Tetragonal TaTiW3 from first principles

TaTiW3 was modelled from TaNbW3 (I4mm; itself made from W by substitution) by replacing Nb by Ti.

How was it computed?
The geometry is from r2SCAN (our DFT code, 500 eV cutoff) under symmetry constraints. Values from PBEsol (our DFT code) follow a separate relaxation.

Computing times, on virtual CPUs of a shared AMD EPYC server
Method | k-points | One run
r2SCAN (our DFT code) | 11×11×11 | 83 s on 1 CPU
PBEsol (our DFT code) | 11×11×11 | 43 s on 1 CPU
rMS-RPBEl (VASP) | 11×11×11 | not given
r2SCAN+rVV10 (VASP) | 11×11×11 | not given
HSE06 (our DFT code) | 9×9×9 | 51 s on 6 CPUs
PBEsol+DMFT (w2dynamics) | 12×12×12 | not given
One run is the wall time to compute the 5-atom cell from scratch, at fixed geometry with those k-points, plus any analysis of its bands, orbitals and charges, which differs between methods. DMFT's k-points and times are for primitive cells, which can have fewer atoms, and one run covers its bands and all the iterations of its loop.

The plasma energy is the unscreened one, from the bands' slopes on the Fermi surface, which was sampled on a fine grid of its own, and not on the k-mesh. It is not the plasmon's energy, which is shifted by transitions between bands. Among metals that have been measured, Drude fits to optical data mostly come within 10% of such values for simple and noble metals. They are up to about 40% lower for transition metals and their compounds, and lower still for strongly correlated ones. The mean over directions is a root mean square. Spin-orbit coupling can matter with Ta and W: in tests on metals with 5d elements, it lowered the plasma energy by 5% typically and 17% at most. The resistivity is only the part that phonons cause in a perfect, ordered crystal, by the Boltzmann equation with harmonic phonons and no thermal expansion. In tests, half of 74 compounds measured 1.1 to 2 times r2SCAN's value, or 1.2 to 2.1 times PBEsol's, in part from their defects. A quarter measured more, carbides often several times as much, and a few about a third less than was computed. Spin-orbit coupling is left out, and can matter with Ta or W: in tests with Ta, W, Re, Ir and Pt, leaving it out put the resistivity 4 to 36% low. The mean over directions is the inverse of the mean conductivity, and is near a polycrystal's value.

Where are the atoms?
data_TaTiW3
_symmetry_space_group_name_H-M 'I4mm'
_symmetry_Int_Tables_number 107
_cell_length_a 3.192
_cell_length_b 3.192
_cell_length_c 15.952
_cell_angle_alpha 90
_cell_angle_beta 90
_cell_angle_gamma 90
loop_
_atom_site_label
_atom_site_fract_x
_atom_site_fract_y
_atom_site_fract_z
Ti1 0 0 0.1995
Ta1 0 0 0.0016
W1 0 0 0.3957
W2 0 0 0.8025
W3 0 0 0.6007

What is known of its stability?
At 0 K, r2SCAN finds no imaginary vibration in a supercell of 320 atoms.

What does the calculation predict?
Property | Method and value
Formation energy (eV/atom) | r2SCAN gives −0.037, PBEsol gives −0.056
Volume per atom (Å³) | r2SCAN gives 16.25, PBEsol gives 15.95
Resistivity from phonons at 300 K (mean over directions), in μΩ cm | r2SCAN gives 12.75, PBEsol gives 10.81
Drude plasma energy (mean over directions), in eV | r2SCAN gives 6.42, PBEsol gives 6.71

It has no band gap in r2SCAN, and the states at the Fermi level are mainly W d and Ti d. It has none in HSE06 either. Dynamical mean-field theory (PBEsol+DMFT in w2dynamics; U = 3.7 eV and J = 0.57 eV on Ti d) describes the paramagnet at 600 K. Such results depend on U and J. The paramagnet is a Fermi liquid. It has a mass enhancement of 1.0 and no large unscreened d moment.